Computed properties of Sn2PbSiO8 (Imm2)

Sn2PbSiO8 was derived from Sn2GeSiO8 (Imm2; itself made from SiO2 by substitution) by replacing Ge by Pb.

Method
Our DFT code relaxed the cell in PBEsol, with our DFT code's soft PAW datasets, plane waves to 420 eV, Gaussian smearing of 0.02 eV. That geometry also served for G0W0@r2SCAN (VASP).

Computing times, on virtual CPUs of a shared AMD EPYC server
Method | k-points | One run
PBEsol (our DFT code) | 6×6×6 | 42 s on 1 CPU
r2SCAN (our DFT code) | 6×6×6 | 80 s on 1 CPU
mBEEF (VASP) | 6×6×6 | not given
PBE0 (VASP) | 3×3×3 | not given
HSE06 (our DFT code) | 3×3×3 | 71 s on 1 CPU
G0W0@r2SCAN (VASP) | 3×3×3 | not given
evGW0@r2SCAN (VASP) | 3×3×3 | not given
One run is the wall time to compute the 12-atom cell from scratch, at fixed geometry with those k-points, plus any analysis of its bands, orbitals and charges, which differs between methods. Semilocal runs correct the energies, forces and stresses of PBE0 (VASP) and HSE06 (our DFT code) for a coarse k-mesh, and a single run's time leaves them out.

The G0W0@r2SCAN gap is rough, as its basis and k-mesh aren't fully converged. Spin-orbit coupling is left out of the properties listed below, though the crystal holds Pb. For the thermal conductivity, force constants were fitted to randomly displaced supercells, with k-meshes of their own, for the phonons' Boltzmann equation with three-phonon, four-phonon and isotope scattering. The crystal is perfect, ordered and at its 0 K volume, and conduction and scattering by electrons are left out. With r2SCAN or PBEsol, half of about 90 measured crystals came within a fifth and nine in ten within a factor of 2, not counting the softest and most anharmonic, for which no value is given. Heat that tunnels between modes is added, by Wigner's formula. A random alloy can conduct several times less than an ordered one, and tens of times less if its masses differ widely. A learned potential lacks long-range dipole forces, and is typically 10 to 25% from DFT.

Structure
The crystal is orthorhombic (Imm2). Its primitive cell in extended XYZ format, in Å:
12
Lattice="-3.3227 3.3269 3.1206 3.3227 -3.3269 3.1206 3.3227 3.3269 -3.1206" pbc="T T T"
O 4.737 0 0.061
O 0 1.173 1.367
O 1.908 0 0.061
O 3.323 2.154 -1.754
O 1.346 3.327 -0.061
O 0 1.202 4.868
O 1.977 0 3.06
O 3.323 2.125 1.747
Si 0 0 0.002
Pb 0 3.327 1.568
Sn 3.323 0 1.56
Sn 0 0 3.124

Properties
Property | PBEsol | G0W0@r2SCAN
Band gap (eV) | 0.52 | 1.99
Formation energy (eV/atom) | −1.675 | n/a
Volume per atom (Å³) | 11.50 | n/a
Mean lattice thermal conductivity at 300 K (W/(m K)) | 9.20 | n/a

In PBEsol the gap is direct; the valence edge is mainly O p; the conduction edge is mainly O s, Sn s and Pb s. In VASP, PBEsol gives a mean lattice thermal conductivity at 300 K of 9.94 W/(m K). The self-consistent evGW0@r2SCAN in the program VASP gives a band gap of 2.03 eV. PBE0 typically makes a semiconductor's gap 0.5 eV too wide. The hybrid PBE0 in the program VASP disagrees on the band gap, giving 2.91 eV.

Stability
At 0 K, PBEsol finds no imaginary vibration at the zone centre.